Orthorhombic Mn2Fe3Al3 from first principles

This crystal was derived from Mn2Fe3Ga3 (Pmmm) by replacing Ga by Al.

We optimised the atoms and lattice with plane-wave r2SCAN in VASP, keeping the symmetry. For comparison we relaxed it with PBEsol (VASP) and the machine-learned potential MACE-MPA-0.

Computing times, on virtual CPUs of a shared Intel Xeon server
Method | k-points | One run
r2SCAN (VASP) | 11×10×5 | not given
PBEsol (VASP) | 11×10×5 | not given
MACE-MPA-0 | n/a | under 1 s on 1 CPU
PBEsol+DMFT (w2dynamics) | 10×10×4 | 9.3 min on 16 CPUs
One run is the wall time to compute the 8-atom cell from scratch, at fixed geometry with those k-points, plus any analysis of its bands, orbitals and charges, which differs between methods. DMFT's k-points and times are for primitive cells, which can have fewer atoms, and one run covers its bands and all the iterations of its loop.

r2SCAN tends to overstate a metal's moments. The formation energy's elemental references include antiferromagnetic fcc Mn. The density of states is a broadened average over interpolated bands, and can be 20% or more from the value at the Fermi level itself. The spins were started parallel, and another order may lie lower.

The crystal is orthorhombic (Pmmm). Its primitive cell in POSCAR format:
Mn2Fe3Al3
1.0
3.6128 0 0
0 3.7078 0
0 0 7.6621
Mn Fe Al
2 3 3
Direct
0 0 0.2484
0 0 0.7516
0.5 0 0
0 0.5 0
0 0.5 0.5
0.5 0 0.5
0.5 0.5 0.24
0.5 0.5 0.76

Property | r2SCAN | PBEsol | MACE-MPA-0
Formation energy (eV/atom) | −0.232 | −0.196 | −0.222
Spin moment per atom (μB) | 1.61 | 1.35 | n/a
Volume per atom (Å³) | 12.83 | 12.15 | 12.43
Bulk modulus (GPa) | n/a | n/a | 118
Density of states at E_F (states/eV per atom) | 0.50 | 0.83 | n/a

It has no band gap in r2SCAN, and the states at the Fermi level are mainly Fe d and Mn d. Dynamical mean-field theory (PBEsol+DMFT in w2dynamics; U = 6.6 eV and J = 0.82 eV on Fe d; U = 6 eV and J = 0.76 eV on Mn d) describes the paramagnet at 600 K. Such results depend on U and J. The paramagnet is a bad metal, in which d electrons of Mn and Fe scatter too strongly to form quasiparticles, so it has no mass enhancement. It has unscreened d moments of up to 2.7 μB.

At 0 K, MACE-MPA-0 finds no imaginary vibration in a supercell of 64 atoms.